Relaxed structures: Hf3S5Se

Sheets with different numbers of layers were taken from layered Hf3S5Se, stacked as in the bulk. Each sheet stands free in vacuum, and its atoms and in-plane lattice relaxed.

A sheet of Hf3S5Se (Cm), 1 layer, relaxed in PBE+D3(BJ) (GPAW):
9
Lattice="9.6086 -0.0003 0 -0.6879 3.5705 0 0 0 16.0715" pbc="T T F"
Se 6.869 3.175 6.475
S 4.095 0.789 6.679
S 0.699 1.986 6.676
Hf 0.019 0.004 8.13
Hf 6.161 1.187 8.123
Hf 2.741 2.38 8.131
S 2.06 0.397 9.589
S 8.225 1.585 9.555
S 4.814 2.779 9.565

A sheet of Hf3S5Se (Cm), 2 layers, relaxed in PBE+D3(BJ) (GPAW):
18
Lattice="9.5936 -0.0001 0 -0.6868 3.5646 0 0 0 21.9027" pbc="T T F"
Se 6.863 3.171 6.455
S 4.087 0.787 6.655
S 0.69 1.981 6.663
Hf 0.015 0.003 8.124
Hf 6.152 1.185 8.101
Hf 2.733 2.375 8.107
S 8.206 1.581 9.547
S 4.806 2.775 9.54
S 2.057 0.396 9.57
Se 4.121 0.794 12.347
S 0.68 1.98 12.516
S 6.865 3.171 12.515
Hf 0.004 0.001 13.959
Hf 6.195 1.194 13.979
Hf 2.73 2.375 13.989
S 2.059 0.397 15.422
S 8.238 1.587 15.426
S 4.8 2.773 15.412
